Relaxed structures: Ag13In3

In Ag13In3, one In atom in 6 (next to 11 Ag and 1 In) was replaced by Si, Sn or Hg. All runs used one cell of 32 atoms, in which the atoms and the lattice relaxed.

Ag13In3 (Amm2), relaxed in r2SCAN:
{"group": "Amm2", "cell": {"a": 8.362, "b": 8.163, "c": 8.5}, "sites": [["Ag", "2a", 0, 0, 0.0011], ["Ag", "2a", 0, 0, 0.4934], ["Ag", "2b", 0.5, 0, 0.9968], ["Ag", "4c", 0.2481, 0, 0.2415], ["Ag", "4d", 0, 0.2451, 0.246], ["Ag", "4e", 0.5, 0.2482, 0.7413], ["Ag", "8f", 0.2476, 0.2491, 0.4962], ["In", "2b", 0.5, 0, 0.481], ["In", "4c", 0.2432, 0, 0.7519]]}

Ag13In3 (Amm2), relaxed in HISS:
{"group": "Amm2", "cell": {"a": 8.42, "b": 8.18, "c": 8.569}, "sites": [["Ag", "2a", 0, 0, 0.4944], ["Ag", "2a", 0, 0, 0.9999], ["Ag", "2b", 0.5, 0, 0.9958], ["Ag", "4c", 0.2483, 0, 0.242], ["Ag", "4d", 0, 0.2459, 0.2456], ["Ag", "4e", 0.5, 0.2482, 0.742], ["Ag", "8f", 0.2484, 0.249, 0.4959], ["In", "2b", 0.5, 0, 0.4824], ["In", "4c", 0.2437, 0, 0.7514]]}

Ag13In3 (Amm2), relaxed in HSE06:
{"group": "Amm2", "cell": {"a": 8.427, "b": 8.191, "c": 8.58}, "sites": [["Ag", "2a", 0, 0, 0.0005], ["Ag", "2a", 0, 0, 0.4941], ["Ag", "2b", 0.5, 0, 0.9962], ["Ag", "4c", 0.2484, 0, 0.2417], ["Ag", "4d", 0, 0.2454, 0.2459], ["Ag", "4e", 0.5, 0.2477, 0.7414], ["Ag", "8f", 0.248, 0.2488, 0.4961], ["In", "2b", 0.5, 0, 0.4811], ["In", "4c", 0.2432, 0, 0.7519]]}

Si substituting for In (next to 11 Ag and 1 In) in Ag13In3 (Amm2), 1 in 6, relaxed in r2SCAN:
32
Lattice="0 -8.3124 0 8.2924 0 0.0099 0.01 0 8.3118" pbc="T T T"
Ag 0.009 -6.278 2.039
Ag 4.143 -6.225 2.017
Ag 4.143 -2.088 2.017
Ag 0.009 -2.034 2.039
Ag 2.056 0 2.016
Ag 6.245 0 2.008
In 2.025 -4.156 2.097
In 6.273 -4.156 2.106
In 4.112 0 4.035
Ag 2.056 -6.266 4.149
Ag 6.244 -6.249 4.138
Ag 6.244 -2.063 4.138
Ag 2.056 -2.047 4.149
Ag 0.036 0 4.129
Ag 0.01 -4.156 4.177
Ag 4.151 -4.156 4.155
Ag 4.116 -6.288 6.173
Ag 0.04 -6.241 6.199
Ag 2.056 -4.156 6.165
Ag 6.258 -4.156 6.174
Ag 0.04 -2.072 6.199
Ag 4.116 -2.025 6.173
Si 2.018 0 6.275
In 6.278 0 6.256
In 4.147 -4.156 8.137
Ag 2.068 -6.27 8.239
Ag 0.022 -4.156 8.245
Ag 2.068 -2.042 8.239
Ag 6.249 -6.231 8.284
Ag 6.249 -2.081 8.284
Ag 0.046 0 8.279
Ag 4.124 0 8.267

Si substituting for In (next to 11 Ag and 1 In) in Ag13In3 (Amm2), 1 in 6, relaxed in PBEsol:
32
Lattice="0 -8.1848 0 8.2046 0 0.0093 0.0093 0 8.2434" pbc="T T T"
Ag 0.01 -6.181 2.025
Ag 4.099 -6.117 1.993
Ag 4.099 -2.068 1.993
Ag 0.01 -2.003 2.025
Ag 2.037 0 1.997
Ag 6.176 0 1.991
In 2 -4.092 2.084
In 6.211 -4.092 2.092
In 4.075 0 3.98
Ag 2.036 -6.177 4.118
Ag 6.175 -6.155 4.106
Ag 0.011 -4.092 4.14
Ag 4.107 -4.092 4.122
Ag 2.036 -2.008 4.118
Ag 6.175 -2.03 4.106
Ag 0.034 0 4.097
Ag 4.067 -6.207 6.116
Ag 0.043 -6.144 6.149
Ag 2.039 -4.092 6.112
Ag 6.188 -4.092 6.122
Ag 0.043 -2.04 6.149
Ag 4.067 -1.978 6.116
Si 1.977 0 6.239
In 6.214 0 6.21
In 4.103 -4.092 8.057
Ag 2.048 -6.172 8.171
Ag 6.182 -6.13 8.216
Ag 0.023 -4.092 8.18
Ag 6.182 -2.055 8.216
Ag 2.048 -2.013 8.171
Ag 0.043 0 8.214
Ag 4.084 0 8.204

Si substituting for In (next to 11 Ag and 1 In) in Ag13In3 (Amm2), 1 in 6, relaxed in HSE06:
32
Lattice="0 -8.366 0 8.346 0 0.0092 0.0092 0 8.3696" pbc="T T T"
Ag 4.169 -6.263 2.032
Ag 4.169 -2.103 2.032
Ag 2.071 0 2.03
Ag 6.281 0 2.023
Ag 0.008 -6.315 2.052
In 2.038 -4.183 2.114
In 6.312 -4.183 2.12
Ag 0.008 -2.051 2.052
In 4.137 0 4.068
Ag 2.071 -6.31 4.18
Ag 6.282 -6.291 4.165
Ag 0.011 -4.183 4.202
Ag 4.177 -4.183 4.178
Ag 2.071 -2.056 4.18
Ag 6.282 -2.075 4.165
Ag 0.039 0 4.165
Ag 0.04 -6.286 6.242
Ag 4.143 -6.332 6.217
Ag 2.069 -4.183 6.211
Ag 6.297 -4.183 6.217
Ag 0.04 -2.08 6.242
Ag 4.143 -2.034 6.217
Si 2.035 0 6.308
In 6.32 0 6.299
In 4.173 -4.183 8.194
Ag 2.082 -6.31 8.295
Ag 6.285 -6.27 8.341
Ag 0.02 -4.183 8.309
Ag 2.082 -2.056 8.295
Ag 6.285 -2.096 8.341
Ag 0.048 0 8.332
Ag 4.146 0 8.315

Sn substituting for In (next to 11 Ag and 1 In) in Ag13In3 (Amm2), 1 in 6, relaxed in r2SCAN:
32
Lattice="0 -8.3519 0 8.3172 0 0.0025 0.0025 0 8.375" pbc="T T T"
Ag 8.312 0 0.024
Ag 4.16 -6.242 2.025
Ag 4.16 -2.109 2.025
Ag 2.059 0 2.025
Ag 6.264 0 2.018
Ag 8.315 -6.3 2.061
In 2.024 -4.176 2.113
In 6.292 -4.176 2.117
Ag 8.315 -2.052 2.061
In 4.17 0 4.004
Ag 2.061 -6.263 4.145
Ag 2.061 -2.088 4.145
Ag 8.313 0 4.118
Ag 6.259 -6.271 4.156
Ag 0.001 -4.176 4.202
Ag 4.162 -4.176 4.17
Ag 6.259 -2.081 4.156
Ag 4.169 -6.272 6.213
Ag 8.31 -6.217 6.25
Ag 2.06 -4.176 6.21
Ag 6.259 -4.176 6.21
Ag 4.169 -2.079 6.213
Ag 8.31 -2.135 6.25
Sn 2.028 0 6.298
In 6.297 0 6.299
In 4.161 -4.176 8.207
Ag 6.259 -6.256 8.347
Ag 8.317 -4.176 8.317
Ag 6.259 -2.095 8.347
Ag 2.06 -6.249 8.353
Ag 2.06 -2.103 8.353
Ag 4.168 0 8.365

Sn substituting for In (next to 11 Ag and 1 In) in Ag13In3 (Amm2), 1 in 6, relaxed in PBEsol:
32
Lattice="0 -8.2392 0 8.223 0 0.0037 0.0037 0 8.2922" pbc="T T T"
Ag 8.218 0 0.022
Ag 4.113 -6.152 2.001
Ag 8.223 -6.215 2.044
Ag 4.113 -2.088 2.001
Ag 8.223 -2.024 2.044
Ag 2.04 0 2.005
Ag 6.19 0 1.999
In 1.998 -4.12 2.097
In 6.224 -4.12 2.101
In 4.123 0 3.956
Ag 2.041 -6.184 4.109
Ag 6.187 -6.189 4.117
Ag 4.115 -4.12 4.128
Ag 2.041 -2.055 4.109
Ag 6.187 -2.05 4.117
Ag 8.22 0 4.084
Ag 0.002 -4.12 4.159
Ag 4.12 -6.196 6.148
Ag 2.042 -4.12 6.149
Ag 6.185 -4.12 6.15
Ag 4.12 -2.043 6.148
Ag 8.218 -6.134 6.191
Ag 8.218 -2.105 6.191
Sn 2.001 0 6.241
In 6.228 0 6.243
In 4.114 -4.12 8.118
Ag 8.225 -4.12 8.239
Ag 2.04 -6.164 8.27
Ag 6.188 -6.168 8.267
Ag 2.04 -2.076 8.27
Ag 6.188 -2.071 8.267
Ag 4.121 0 8.281

Sn substituting for In (next to 11 Ag and 1 In) in Ag13In3 (Amm2), 1 in 6, relaxed in HSE06:
32
Lattice="0 -8.415 0 8.3696 0 0.0033 0.0033 0 8.4248" pbc="T T T"
Ag 8.366 0 0.019
Ag 4.186 -6.285 2.039
Ag 4.186 -2.13 2.039
Ag 2.073 0 2.04
Ag 6.302 0 2.031
Ag 8.368 -6.343 2.073
In 2.037 -4.208 2.127
In 6.332 -4.208 2.131
Ag 8.368 -2.072 2.073
In 4.197 0 4.029
Ag 2.077 -6.315 4.173
Ag 6.296 -6.321 4.181
Ag 0.002 -4.208 4.225
Ag 4.189 -4.208 4.19
Ag 2.077 -2.1 4.173
Ag 6.296 -2.094 4.181
Ag 8.368 0 4.151
Ag 2.074 -4.208 6.25
Ag 6.299 -4.208 6.249
Ag 4.194 -6.327 6.253
Ag 8.365 -6.272 6.287
Ag 4.194 -2.088 6.253
Ag 8.365 -2.143 6.287
Sn 2.041 0 6.332
In 6.337 0 6.339
In 4.187 -4.208 8.257
Ag 2.077 -6.298 8.4
Ag 6.296 -6.302 8.397
Ag 8.371 -4.208 8.372
Ag 2.077 -2.117 8.4
Ag 6.296 -2.113 8.397
Ag 4.192 0 8.408

Hg substituting for In (next to 11 Ag and 1 In) in Ag13In3 (Amm2), 1 in 6, relaxed in r2SCAN:
32
Lattice="0 -8.2084 0 8.366 0 0.0019 0.0019 0 8.4489" pbc="T T T"
Ag 0 0 0.006
Ag 4.183 -6.144 2.047
Ag 4.183 -2.065 2.047
Ag 2.072 0 2.046
Ag 6.292 0 2.044
Ag 0.001 -6.197 2.073
In 2.031 -4.104 2.123
In 6.335 -4.104 2.128
Ag 0.001 -2.011 2.073
In 4.168 0 4.088
Ag 2.072 -6.158 4.186
Ag 6.293 -6.165 4.188
Ag 0.002 -4.104 4.234
Ag 4.182 -4.104 4.205
Ag 2.072 -2.05 4.186
Ag 6.293 -2.043 4.188
Ag 8.359 0 4.165
Ag 4.193 -6.164 6.268
Ag 8.365 -6.12 6.302
Ag 2.071 -4.104 6.269
Ag 6.302 -4.104 6.265
Ag 8.365 -2.089 6.302
Ag 4.193 -2.044 6.268
Hg 2.043 0 6.344
In 6.333 0 6.352
In 4.182 -4.104 8.286
Ag 2.076 -6.151 8.418
Ag 6.296 -6.147 8.416
Ag 0.005 -4.104 8.387
Ag 2.076 -2.057 8.418
Ag 6.296 -2.061 8.416
Ag 4.19 0 8.435

Hg substituting for In (next to 11 Ag and 1 In) in Ag13In3 (Amm2), 1 in 6, relaxed in PBEsol:
32
Lattice="0 -8.1053 0 8.2827 0 0.0041 0.0041 0 8.3404" pbc="T T T"
Ag 0.002 0 0.003
Ag 0.001 -6.12 2.049
Ag 4.141 -6.055 2.016
Ag 4.141 -2.051 2.016
Ag 0.001 -1.985 2.049
Ag 2.055 0 2.018
Ag 6.226 0 2.018
In 2.006 -4.053 2.101
In 6.277 -4.053 2.11
In 4.125 0 4.022
Ag 2.052 -6.084 4.135
Ag 6.229 -6.094 4.139
Ag 2.052 -2.021 4.135
Ag 6.229 -2.011 4.139
Ag 8.28 0 4.12
Ag 0.002 -4.053 4.18
Ag 4.142 -4.053 4.154
Ag 4.15 -6.1 6.185
Ag 0.004 -6.045 6.222
Ag 2.055 -4.053 6.188
Ag 6.238 -4.053 6.186
Ag 0.004 -2.06 6.222
Ag 4.15 -2.006 6.185
Hg 2.025 0 6.262
In 6.278 0 6.28
In 4.143 -4.053 8.168
Ag 2.059 -6.071 8.309
Ag 6.235 -6.066 8.312
Ag 0.007 -4.053 8.284
Ag 2.059 -2.034 8.309
Ag 6.235 -2.04 8.312
Ag 4.148 0 8.327

Hg substituting for In (next to 11 Ag and 1 In) in Ag13In3 (Amm2), 1 in 6, relaxed in HISS:
32
Lattice="0 -8.2361 0 8.4164 0 0.0028 0.0028 0 8.5187" pbc="T T T"
Ag 0.001 -6.211 2.088
Ag 4.208 -6.163 2.07
In 2.046 -4.118 2.137
In 6.371 -4.118 2.142
Ag 4.208 -2.073 2.07
Ag 0.001 -2.025 2.088
Ag 2.088 0 2.066
Ag 6.329 0 2.065
In 4.193 0 4.136
Ag 2.09 -6.181 4.221
Ag 6.326 -6.189 4.223
Ag 4.208 -4.118 4.23
Ag 2.09 -2.055 4.221
Ag 6.326 -2.047 4.223
Ag 8.412 0 4.209
Ag 0.002 -4.118 4.259
Ag 4.218 -6.186 6.326
Ag 2.085 -4.118 6.325
Ag 6.34 -4.118 6.322
Ag 4.218 -2.05 6.326
Ag 8.417 -6.15 6.353
Ag 8.417 -2.086 6.353
Hg 2.062 0 6.392
In 6.368 0 6.4
In 4.208 -4.118 8.368
Ag 2.095 -6.17 8.485
Ag 6.328 -6.167 8.484
Ag 0.005 -4.118 8.465
Ag 2.095 -2.066 8.485
Ag 6.328 -2.07 8.484
Ag 0.004 0 8.512
Ag 4.215 0 8.494

Hg substituting for In (next to 11 Ag and 1 In) in Ag13In3 (Amm2), 1 in 6, relaxed in HSE06:
32
Lattice="0 -8.2449 0 8.4243 0 0.0026 0.0026 0 8.5274" pbc="T T T"
Ag 0.002 0 -0.001
Ag 0.001 -6.222 2.091
Ag 4.212 -6.167 2.067
In 2.043 -4.122 2.144
In 6.381 -4.122 2.149
Ag 4.212 -2.078 2.067
Ag 0.001 -2.023 2.091
Ag 2.09 0 2.066
Ag 6.334 0 2.065
In 4.196 0 4.13
Ag 2.089 -6.188 4.227
Ag 6.333 -6.196 4.228
Ag 4.212 -4.122 4.238
Ag 2.089 -2.056 4.227
Ag 6.333 -2.049 4.228
Ag 8.42 0 4.211
Ag 0.002 -4.122 4.27
Ag 4.221 -6.196 6.328
Ag 2.087 -4.122 6.329
Ag 6.346 -4.122 6.326
Ag 4.221 -2.049 6.328
Ag 0.001 -6.152 6.358
Ag 0.001 -2.092 6.358
Hg 2.06 0 6.402
In 6.378 0 6.412
In 4.212 -4.122 8.365
Ag 2.095 -6.177 8.495
Ag 6.337 -6.172 8.495
Ag 0.005 -4.122 8.47
Ag 2.095 -2.068 8.495
Ag 6.337 -2.073 8.495
Ag 4.219 0 8.506
